Relaxed structures: In4NP2Sb

In In4NP2Sb, every In atom was replaced by Al or Ga. Each began in the structure of In4NP2Sb, and the atoms and the lattice relaxed within its symmetry.

In4NP2Sb (P-4m2), relaxed in PBEsol (our DFT code):
{"group": "P-4m2", "cell": {"a": 4.129, "c": 11.449}, "sites": [["In", "2g", 0, 0.5, 0.0848], ["In", "2g", 0, 0.5, 0.6584], ["N", "1a", 0, 0, 0], ["P", "2f", 0.5, 0.5, 0.2137], ["Sb", "1d", 0, 0, 0.5]]}

In4NP2Sb (P-4m2), relaxed in TPSS (VASP):
{"group": "P-4m2", "cell": {"a": 4.185, "c": 11.505}, "sites": [["In", "2g", 0, 0.5, 0.0839], ["In", "2g", 0, 0.5, 0.6583], ["N", "1a", 0, 0, 0], ["P", "2f", 0.5, 0.5, 0.213], ["Sb", "1d", 0, 0, 0.5]]}

In4NP2Sb (P-4m2), relaxed in TM (VASP):
{"group": "P-4m2", "cell": {"a": 4.153, "c": 11.307}, "sites": [["In", "2g", 0, 0.5, 0.0829], ["In", "2g", 0, 0.5, 0.6594], ["N", "1a", 0, 0, 0], ["P", "2f", 0.5, 0.5, 0.212], ["Sb", "1d", 0, 0, 0.5]]}

In4NP2Sb (P-4m2), relaxed in HSE06 (our DFT code):
{"group": "P-4m2", "cell": {"a": 4.143, "c": 11.469}, "sites": [["In", "2g", 0, 0.5, 0.0851], ["In", "2g", 0, 0.5, 0.6578], ["N", "1a", 0, 0, 0], ["P", "2f", 0.5, 0.5, 0.2138], ["Sb", "1d", 0, 0, 0.5]]}

In4NP2Sb (P-4m2), relaxed in HSE03 (our DFT code):
{"group": "P-4m2", "cell": {"a": 4.147, "c": 11.489}, "sites": [["In", "2g", 0, 0.5, 0.0851], ["In", "2g", 0, 0.5, 0.6578], ["N", "1a", 0, 0, 0], ["P", "2f", 0.5, 0.5, 0.2138], ["Sb", "1d", 0, 0, 0.5]]}

In4NP2Sb (P-4m2), relaxed in LDA (CP2K):
{"group": "P-4m2", "cell": {"a": 4.099, "c": 11.406}, "sites": [["In", "2g", 0, 0.5, 0.0855], ["In", "2g", 0, 0.5, 0.6579], ["N", "1a", 0, 0, 0], ["P", "2f", 0.5, 0.5, 0.2146], ["Sb", "1d", 0, 0, 0.5]]}

Al4NP2Sb (P-4m2), relaxed in PBEsol (our DFT code):
{"group": "P-4m2", "cell": {"a": 3.828, "c": 10.339}, "sites": [["Al", "2g", 0, 0.5, 0.0697], ["Al", "2g", 0, 0.5, 0.6658], ["N", "1a", 0, 0, 0], ["P", "2f", 0.5, 0.5, 0.2025], ["Sb", "1d", 0, 0, 0.5]]}

Al4NP2Sb (P-4m2), relaxed in HSE03 (our DFT code):
{"group": "P-4m2", "cell": {"a": 3.824, "c": 10.416}, "sites": [["Al", "2g", 0, 0.5, 0.072], ["Al", "2g", 0, 0.5, 0.6647], ["N", "1a", 0, 0, 0], ["P", "2f", 0.5, 0.5, 0.2041], ["Sb", "1d", 0, 0, 0.5]]}

Ga4NP2Sb (P-4m2), relaxed in PBEsol (our DFT code):
{"group": "P-4m2", "cell": {"a": 3.813, "c": 10.637}, "sites": [["Ga", "2g", 0, 0.5, 0.0849], ["Ga", "2g", 0, 0.5, 0.6602], ["N", "1a", 0, 0, 0], ["P", "2f", 0.5, 0.5, 0.2135], ["Sb", "1d", 0, 0, 0.5]]}

Ga4NP2Sb (P-4m2), relaxed in TPSS (VASP):
{"group": "P-4m2", "cell": {"a": 3.85, "c": 10.686}, "sites": [["Ga", "2g", 0, 0.5, 0.0848], ["Ga", "2g", 0, 0.5, 0.6599], ["N", "1a", 0, 0, 0], ["P", "2f", 0.5, 0.5, 0.2132], ["Sb", "1d", 0, 0, 0.5]]}

Ga4NP2Sb (P-4m2), relaxed in TM (VASP):
{"group": "P-4m2", "cell": {"a": 3.827, "c": 10.583}, "sites": [["Ga", "2g", 0, 0.5, 0.086], ["Ga", "2g", 0, 0.5, 0.6615], ["N", "1a", 0, 0, 0], ["P", "2f", 0.5, 0.5, 0.213], ["Sb", "1d", 0, 0, 0.5]]}

Ga4NP2Sb (P-4m2), relaxed in HSE06 (our DFT code):
{"group": "P-4m2", "cell": {"a": 3.832, "c": 10.632}, "sites": [["Ga", "2g", 0, 0.5, 0.0855], ["Ga", "2g", 0, 0.5, 0.6589], ["N", "1a", 0, 0, 0], ["P", "2f", 0.5, 0.5, 0.2139], ["Sb", "1d", 0, 0, 0.5]]}

Ga4NP2Sb (P-4m2), relaxed in HSE03 (our DFT code):
{"group": "P-4m2", "cell": {"a": 3.836, "c": 10.649}, "sites": [["Ga", "2g", 0, 0.5, 0.0855], ["Ga", "2g", 0, 0.5, 0.659], ["N", "1a", 0, 0, 0], ["P", "2f", 0.5, 0.5, 0.2139], ["Sb", "1d", 0, 0, 0.5]]}

Ga4NP2Sb (P-4m2), relaxed in LDA (CP2K):
{"group": "P-4m2", "cell": {"a": 3.788, "c": 10.574}, "sites": [["Ga", "2g", 0, 0.5, 0.0857], ["Ga", "2g", 0, 0.5, 0.6595], ["N", "1a", 0, 0, 0], ["P", "2f", 0.5, 0.5, 0.2143], ["Sb", "1d", 0, 0, 0.5]]}
